VPd5 (Cmmm)

The starting structure is a calculated one, made by putting other elements into a structure from the Materials Project or the Crystallography Open Database and relaxing it with the learned potential PET-OMat.

How was it computed?
The geometry is from r2SCAN (our DFT code, 500 eV cutoff) under symmetry constraints. Single-point runs followed with the hybrid HSE06 (our DFT code). Values from PBEsol (our DFT code) follow a separate relaxation.

Computing times, on virtual CPUs of a shared AMD EPYC server
Method | k-points | One run
r2SCAN (our DFT code) | 11×11×10 | 1.8 min on 2 CPUs
r2SCAN (VASP) | 11×11×10 | not given
PBEsol (our DFT code) | 11×11×10 | 60 s on 2 CPUs
MS-PBEl (VASP) | 11×11×10 | not given
r2SCAN+rVV10 (our DFT code) | 11×11×10 | 44 s on 4 CPUs
HSE06 (our DFT code) | 10×10×10 | 1.7 min on 16 CPUs
HISS (our DFT code) | 10×10×10 | 3.9 min on 16 CPUs
PBEsol+DMFT (w2dynamics) | 10×10×10 | not given
One run is the wall time to compute the 6-atom cell from scratch, at fixed geometry with those k-points, plus any analysis of its bands, orbitals and charges, which differs between methods. DMFT's k-points and times are for primitive cells, which can have fewer atoms, and one run covers its bands and all the iterations of its loop.

r2SCAN tends to overstate a metal's moments. HSE06 tends to make a metal's bands too wide and its moments too large, so a GGA is often nearer to measurement. The density of states is a broadened average over interpolated bands, and can be 20% or more from the value at the Fermi level itself. The spins were started parallel, and another order may lie lower. The k-mesh alone can make changes of about 3% in the density of states, so its trend here is hardly resolved.

What does the calculation predict?
Property | r2SCAN | HSE06 | PBEsol
Formation energy (eV/atom) | −0.230 | n/a | −0.220
Spin moment per atom (μB) | 0.23 | 0.29 | 0.10
Volume per atom (Å³) | 14.65 | n/a | 14.21
Bulk modulus (GPa) | n/a | n/a | 210
Density of states at E_F (states/eV per atom) | 0.97 | 0.51 | 1.04
Shear modulus (GPa) | n/a | n/a | 80

It has no band gap in r2SCAN, and the states at the Fermi level are mainly Pd d and V d. It has none in HSE06 or HISS either. Dynamical mean-field theory (PBEsol+DMFT in w2dynamics; U = 5.1 eV and J = 0.7 eV on Pd d; U = 4.9 eV and J = 0.64 eV on V d) describes the paramagnet at 600 K. Such results depend on U and J. The paramagnet is a metal whose quasiparticles are damped, so its mass enhancement is rough. It has a mass enhancement of 1.7 and unscreened d moments of up to 1.1 μB.

What is known of its stability?
At 0 K, PBEsol finds no imaginary vibration at the zone centre.

Where are the atoms?
data_VPd5
_symmetry_space_group_name_H-M 'Cmmm'
_symmetry_Int_Tables_number 65
_cell_length_a 3.881
_cell_length_b 11.646
_cell_length_c 3.891
_cell_angle_alpha 90
_cell_angle_beta 90
_cell_angle_gamma 90
loop_
_atom_site_label
_atom_site_fract_x
_atom_site_fract_y
_atom_site_fract_z
V1 0 0 0
Pd1 0 0.5 0.5
Pd2 0 0.3387 0
Pd3 0 0.1638 0.5